Relaxed structures: Pb5Se4Te

In Pb5Se4Te at 0.5 GPa, every Pb atom was replaced by Cd or Sn. Each began in the structure of Pb5Se4Te, and the atoms and the lattice relaxed at 0.5 GPa within its symmetry.

Cd5Se4Te (C2/m), at 0.5 GPa, relaxed in r2SCAN (VASP):
{"group": "C2/m", "cell": {"a": 13.546, "b": 4.057, "c": 10.011, "beta": 119.59}, "sites": [["Cd", "2b", 0, 0.5, 0], ["Cd", "4i", 0.109, 0, 0.393], ["Cd", "4i", 0.2028, 0.5, 0.8121], ["Se", "4i", 0.1014, 0, 0.9063], ["Se", "4i", 0.1983, 0.5, 0.2956], ["Te", "2d", 0, 0.5, 0.5]]}

Cd5Se4Te (C2/m), at 0.5 GPa, relaxed in PBEsol (VASP):
{"group": "C2/m", "cell": {"a": 13.436, "b": 3.996, "c": 9.927, "beta": 119.64}, "sites": [["Cd", "2b", 0, 0.5, 0], ["Cd", "4i", 0.1095, 0, 0.3928], ["Cd", "4i", 0.2029, 0.5, 0.8125], ["Se", "4i", 0.1005, 0, 0.9051], ["Se", "4i", 0.1993, 0.5, 0.2954], ["Te", "2d", 0, 0.5, 0.5]]}
